Relaxed structures: Ta6NbN7

In Ta6NbN7, one Ta atom in 12 (site 2 of 3) was replaced by Ti, Hf or W. All runs used one cell of 28 atoms, in which the atoms and the lattice relaxed.

Ta6NbN7 (Pm), relaxed in r2SCAN:
{"group": "Pm", "cell": {"a": 5.091, "b": 2.883, "c": 10.595, "beta": 103.9}, "sites": [["N", "1a", 0.0467, 0, 0.1451], ["N", "1a", 0.1901, 0, 0.4287], ["N", "1a", 0.3327, 0, 0.7144], ["N", "1a", 0.4824, 0, 0], ["N", "1a", 0.6183, 0, 0.2856], ["N", "1a", 0.7613, 0, 0.5713], ["N", "1a", 0.9016, 0, 0.8549], ["Nb", "1b", 0.1439, 0.5, 0], ["Ta", "1b", 0.2849, 0.5, 0.2859], ["Ta", "1b", 0.428, 0.5, 0.5714], ["Ta", "1b", 0.5725, 0.5, 0.8571], ["Ta", "1b", 0.7154, 0.5, 0.1429], ["Ta", "1b", 0.8565, 0.5, 0.4286], ["Ta", "1b", 0.999, 0.5, 0.7141]]}

Ta6NbN7 (Pm), relaxed in PBEsol:
{"group": "Pm", "cell": {"a": 5.068, "b": 2.869, "c": 10.548, "beta": 103.9}, "sites": [["N", "1a", 0.0469, 0, 0.1447], ["N", "1a", 0.1902, 0, 0.4287], ["N", "1a", 0.3329, 0, 0.7144], ["N", "1a", 0.4812, 0, 0], ["N", "1a", 0.6185, 0, 0.2856], ["N", "1a", 0.7615, 0, 0.5713], ["N", "1a", 0.9022, 0, 0.8553], ["Nb", "1b", 0.1437, 0.5, 0], ["Ta", "1b", 0.285, 0.5, 0.2857], ["Ta", "1b", 0.4281, 0.5, 0.5714], ["Ta", "1b", 0.5723, 0.5, 0.8572], ["Ta", "1b", 0.7152, 0.5, 0.1428], ["Ta", "1b", 0.8567, 0.5, 0.4285], ["Ta", "1b", 0.9992, 0.5, 0.7143]]}

Ta6NbN7 (Pm), relaxed in HSE06:
{"group": "Pm", "cell": {"a": 5.074, "b": 2.873, "c": 10.558, "beta": 103.89}, "sites": [["N", "1a", 0.0469, 0, 0.1446], ["N", "1a", 0.1901, 0, 0.4287], ["N", "1a", 0.3329, 0, 0.7145], ["N", "1a", 0.4814, 0, 0], ["N", "1a", 0.6183, 0, 0.2855], ["N", "1a", 0.7614, 0, 0.5713], ["N", "1a", 0.9022, 0, 0.8554], ["Nb", "1b", 0.1438, 0.5, 0], ["Ta", "1b", 0.2848, 0.5, 0.2857], ["Ta", "1b", 0.428, 0.5, 0.5715], ["Ta", "1b", 0.5725, 0.5, 0.8572], ["Ta", "1b", 0.7153, 0.5, 0.1428], ["Ta", "1b", 0.8566, 0.5, 0.4285], ["Ta", "1b", 0.9991, 0.5, 0.7143]]}

Ta6NbN7 (Pm), relaxed in HSEsol:
{"group": "Pm", "cell": {"a": 5.047, "b": 2.856, "c": 10.502, "beta": 103.89}, "sites": [["N", "1a", 0.0469, 0, 0.1446], ["N", "1a", 0.1901, 0, 0.4287], ["N", "1a", 0.3329, 0, 0.7145], ["N", "1a", 0.4812, 0, 0], ["N", "1a", 0.6184, 0, 0.2855], ["N", "1a", 0.7615, 0, 0.5713], ["N", "1a", 0.9023, 0, 0.8554], ["Nb", "1b", 0.1437, 0.5, 0], ["Ta", "1b", 0.2849, 0.5, 0.2857], ["Ta", "1b", 0.4281, 0.5, 0.5715], ["Ta", "1b", 0.5724, 0.5, 0.8572], ["Ta", "1b", 0.7152, 0.5, 0.1428], ["Ta", "1b", 0.8566, 0.5, 0.4285], ["Ta", "1b", 0.9992, 0.5, 0.7143]]}

Ti substituting for Ta (site 2 of 3) in Ta6NbN7 (Pm), 1 in 12, relaxed in r2SCAN:
28
Lattice="-5.7426 0 0 -2.8713 0.0002 5.0837 0 10.2754 -2.5415" pbc="T T T"
N -5.75 1.492 -0.126
N -2.864 1.492 -0.126
N -5.742 4.402 -0.126
N -2.872 4.402 -0.126
N -5.743 7.34 -0.126
N -2.871 7.34 -0.126
Nb -4.307 0.007 0.728
Nb -1.436 0.012 0.743
Ta -4.307 2.928 0.719
Ta -1.436 2.926 0.735
Ta -4.307 5.868 0.72
Ta -1.436 5.868 0.722
Ta -7.178 8.823 0.726
Ta -4.307 8.814 0.725
N -5.737 2.934 2.422
N -2.877 2.934 2.422
N -5.742 5.871 2.415
N -2.872 5.871 2.415
N -5.744 8.787 2.407
N -2.87 8.787 2.407
N -5.738 0.002 2.456
N -2.876 0.002 2.456
Ti -7.178 1.469 3.279
Ta -4.307 1.47 3.277
Ta -7.178 4.389 3.261
Ta -4.307 4.398 3.259
Ta -7.178 7.34 3.261
Ta -4.307 7.342 3.263

Ti substituting for Ta (site 2 of 3) in Ta6NbN7 (Pm), 1 in 12, relaxed in PBEsol:
28
Lattice="-5.7125 0 0 -2.8562 -0.0002 5.0586 0 10.2286 -2.5297" pbc="T T T"
N -5.717 1.48 -0.126
N -2.851 1.48 -0.126
N -5.712 4.38 -0.125
N -2.857 4.38 -0.125
N -5.713 7.307 -0.125
N -2.856 7.307 -0.125
Nb -4.284 0.007 0.723
Nb -1.428 0.011 0.738
Ta -4.284 2.913 0.715
Ta -1.428 2.912 0.732
Ta -4.284 5.842 0.717
Ta -1.428 5.842 0.719
Ta -7.141 8.784 0.721
Ta -4.284 8.775 0.72
N -5.71 0.005 2.439
N -2.859 0.005 2.439
N -5.709 2.917 2.412
N -2.859 2.917 2.412
N -5.712 5.844 2.404
N -2.856 5.844 2.404
N -5.713 8.752 2.397
N -2.855 8.752 2.397
Ta -7.141 4.368 3.246
Ta -4.284 4.377 3.244
Ta -7.141 7.307 3.245
Ta -4.284 7.309 3.247
Ti -7.141 1.461 3.261
Ta -4.284 1.462 3.259

Ti substituting for Ta (site 2 of 3) in Ta6NbN7 (Pm), 1 in 12, relaxed in HSE06:
28
Lattice="-5.7235 0 0 -2.8617 0.001 5.0673 0 10.2382 -2.5317" pbc="T T T"
N -5.73 1.481 -0.125
N -2.856 1.481 -0.125
N -5.723 4.385 -0.125
N -2.862 4.385 -0.125
N -5.724 7.315 -0.124
N -2.861 7.315 -0.124
Nb -4.293 0.009 0.725
Nb -1.431 0.013 0.74
Ta -4.293 2.914 0.717
Ta -1.431 2.912 0.734
Ta -4.293 5.847 0.719
Ta -1.431 5.846 0.721
Ta -7.154 8.795 0.726
Ta -4.293 8.786 0.724
N -5.719 0.004 2.443
N -2.866 0.004 2.443
N -5.719 2.922 2.415
N -2.867 2.922 2.415
N -5.723 5.851 2.409
N -2.862 5.851 2.409
N -5.724 8.761 2.403
N -2.861 8.761 2.403
Ti -7.154 1.462 3.268
Ta -4.293 1.463 3.266
Ta -7.154 4.371 3.252
Ta -4.293 4.381 3.25
Ta -7.154 7.316 3.251
Ta -4.293 7.318 3.254

Hf substituting for Ta (site 2 of 3) in Ta6NbN7 (Pm), 1 in 12, relaxed in r2SCAN:
28
Lattice="-5.7707 0 0 -2.8853 0.0005 5.1032 0 10.3254 -2.5507" pbc="T T T"
Nb -4.328 10.309 -1.805
N -5.796 1.502 -0.107
N -2.86 1.502 -0.107
N -5.769 4.436 -0.126
N -2.887 4.436 -0.126
N -5.771 7.369 -0.127
N -2.885 7.369 -0.127
N -5.749 10.3 -0.092
N -2.907 10.3 -0.092
Nb -1.443 0 0.726
Ta -4.328 2.967 0.736
Ta -1.443 2.954 0.719
Ta -4.328 5.901 0.724
Ta -1.443 5.899 0.724
Ta -7.213 8.836 0.734
Ta -4.328 8.847 0.727
N -5.75 2.974 2.424
N -2.906 2.974 2.424
N -5.769 5.906 2.424
N -2.887 5.906 2.424
N -5.773 8.817 2.417
N -2.883 8.817 2.417
Hf -7.213 1.475 3.289
Ta -4.328 1.477 3.288
Ta -7.213 4.439 3.278
Ta -4.328 4.43 3.271
Ta -7.213 7.372 3.274
Ta -4.328 7.374 3.275

Hf substituting for Ta (site 2 of 3) in Ta6NbN7 (Pm), 1 in 12, relaxed in PBEsol:
28
Lattice="-5.7404 0 0 -2.8702 0 5.0787 0 10.2774 -2.5393" pbc="T T T"
Nb -4.305 10.262 -1.8
Nb -1.435 10.276 -1.816
N -5.765 1.489 -0.103
N -2.846 1.489 -0.103
N -5.739 4.414 -0.125
N -2.872 4.414 -0.125
N -5.74 7.336 -0.127
N -2.87 7.336 -0.127
N -5.719 10.251 -0.1
N -2.891 10.251 -0.1
Ta -1.435 2.94 0.718
Ta -4.305 2.951 0.732
Ta -4.305 5.874 0.721
Ta -1.435 5.873 0.721
Ta -7.176 8.797 0.728
Ta -4.305 8.805 0.722
N -5.721 2.96 2.412
N -2.89 2.96 2.412
N -5.738 5.878 2.413
N -2.872 5.878 2.413
N -5.742 8.781 2.407
N -2.868 8.781 2.407
Hf -7.176 1.467 3.272
Ta -4.305 1.468 3.271
Ta -7.176 4.417 3.263
Ta -4.305 4.41 3.256
Ta -7.176 7.338 3.258
Ta -4.305 7.34 3.259

Hf substituting for Ta (site 2 of 3) in Ta6NbN7 (Pm), 1 in 12, relaxed in HSE06:
28
Lattice="-5.7521 0 0 -2.8761 0.001 5.0883 0 10.2916 -2.5422" pbc="T T T"
Nb -4.314 10.277 -1.799
N -5.779 1.492 -0.104
N -2.849 1.492 -0.104
N -5.75 4.421 -0.125
N -2.878 4.421 -0.125
N -5.752 7.346 -0.126
N -2.876 7.346 -0.126
N -5.729 10.265 -0.096
N -2.899 10.265 -0.096
Nb -1.438 0 0.724
Ta -1.438 2.942 0.718
Ta -4.314 2.954 0.734
Ta -4.314 5.881 0.722
Ta -1.438 5.879 0.723
Ta -7.19 8.81 0.733
Ta -4.314 8.82 0.727
N -5.73 2.965 2.417
N -2.898 2.965 2.417
N -5.75 5.888 2.418
N -2.878 5.888 2.418
N -5.755 8.793 2.413
N -2.874 8.793 2.413
Hf -7.19 1.469 3.28
Ta -4.314 1.47 3.279
Ta -7.19 4.424 3.269
Ta -4.314 4.416 3.263
Ta -7.19 7.351 3.265
Ta -4.314 7.353 3.266

W substituting for Ta (site 2 of 3) in Ta6NbN7 (Pm), 1 in 12, relaxed in r2SCAN:
28
Lattice="-5.7549 0 0 -2.8774 -0.0013 5.0801 0 10.2765 -2.5427" pbc="T T T"
Ta -4.316 7.344 -1.817
Ta -1.439 7.342 -1.815
N -5.746 1.489 -0.145
N -2.887 1.489 -0.145
N -5.755 4.395 -0.124
N -2.877 4.395 -0.124
N -5.756 7.346 -0.119
N -2.877 7.346 -0.119
Nb -4.316 0.013 0.721
Nb -1.439 0.002 0.735
Ta -4.316 2.923 0.711
Ta -1.439 2.935 0.724
Ta -4.316 5.869 0.724
Ta -1.439 5.869 0.726
Ta -7.194 8.82 0.727
Ta -4.316 8.81 0.734
N -5.763 0.013 2.449
N -2.869 0.013 2.449
N -5.762 2.922 2.413
N -2.87 2.922 2.413
N -5.757 5.865 2.422
N -2.875 5.865 2.422
N -5.754 8.794 2.409
N -2.878 8.794 2.409
W -7.194 1.467 3.267
Ta -4.316 1.467 3.266
Ta -7.194 4.392 3.258
Ta -4.316 4.4 3.266

W substituting for Ta (site 2 of 3) in Ta6NbN7 (Pm), 1 in 12, relaxed in PBEsol:
28
Lattice="-5.7249 0 0 -2.8625 -0.0012 5.0586 0 10.2308 -2.5317" pbc="T T T"
Ta -4.294 7.312 -1.808
Ta -1.431 7.311 -1.806
N -5.716 1.478 -0.145
N -2.872 1.478 -0.145
N -5.726 4.376 -0.122
N -2.862 4.376 -0.122
N -5.726 7.313 -0.117
N -2.862 7.313 -0.117
Nb -4.294 0.013 0.717
Nb -1.431 0.003 0.73
Ta -4.294 2.909 0.708
Ta -1.431 2.92 0.72
Ta -4.294 5.844 0.723
Ta -1.431 5.843 0.725
Ta -7.156 8.782 0.725
Ta -4.294 8.773 0.73
N -5.734 0.014 2.434
N -2.854 0.014 2.434
N -5.732 2.908 2.404
N -2.855 2.908 2.404
N -5.727 5.84 2.413
N -2.861 5.84 2.413
N -5.724 8.759 2.401
N -2.864 8.759 2.401
Ta -7.156 4.372 3.246
W -7.156 1.46 3.251
Ta -4.294 1.459 3.25
Ta -4.294 4.38 3.253

W substituting for Ta (site 2 of 3) in Ta6NbN7 (Pm), 1 in 12, relaxed in HSE06:
28
Lattice="-5.7324 0 0 -2.8662 -0.0012 5.0621 0 10.2417 -2.5335" pbc="T T T"
Ta -4.299 7.322 -1.811
Ta -1.433 7.32 -1.809
N -5.723 1.479 -0.142
N -2.876 1.479 -0.142
N -5.733 4.379 -0.124
N -2.866 4.379 -0.124
N -5.733 7.322 -0.119
N -2.866 7.322 -0.119
Nb -4.299 0.014 0.718
Nb -1.433 0.002 0.733
Ta -4.299 2.91 0.709
Ta -1.433 2.922 0.722
Ta -4.299 5.85 0.721
Ta -1.433 5.849 0.724
Ta -7.165 8.793 0.724
Ta -4.299 8.783 0.731
N -5.742 0.014 2.436
N -2.857 0.014 2.436
N -5.74 2.909 2.406
N -2.858 2.909 2.406
N -5.734 5.846 2.413
N -2.864 5.846 2.413
N -5.731 8.77 2.402
N -2.867 8.77 2.402
Ta -7.165 4.376 3.247
W -7.165 1.461 3.255
Ta -4.299 1.46 3.255
Ta -4.299 4.384 3.255

W substituting for Ta (site 2 of 3) in Ta6NbN7 (Pm), 1 in 12, relaxed in HSEsol:
28
Lattice="-5.6999 0 0 -2.85 -0.0012 5.0354 0 10.1874 -2.5201" pbc="T T T"
Ta -4.275 7.283 -1.801
Ta -1.425 7.281 -1.799
N -5.69 1.47 -0.142
N -2.86 1.47 -0.142
N -5.7 4.356 -0.123
N -2.849 4.356 -0.123
N -5.701 7.283 -0.118
N -2.849 7.283 -0.118
Nb -4.275 0.014 0.714
Nb -1.425 0.003 0.728
Ta -4.275 2.895 0.706
Ta -1.425 2.906 0.718
Ta -4.275 5.819 0.718
Ta -1.425 5.818 0.72
Ta -7.125 8.746 0.72
Ta -4.275 8.737 0.727
N -5.709 0.014 2.422
N -2.841 0.014 2.422
N -5.708 2.894 2.393
N -2.842 2.894 2.393
N -5.702 5.816 2.401
N -2.848 5.816 2.401
N -5.699 8.724 2.39
N -2.851 8.724 2.39
W -7.125 1.453 3.237
Ta -4.275 1.452 3.237
Ta -7.125 4.353 3.23
Ta -4.275 4.361 3.238
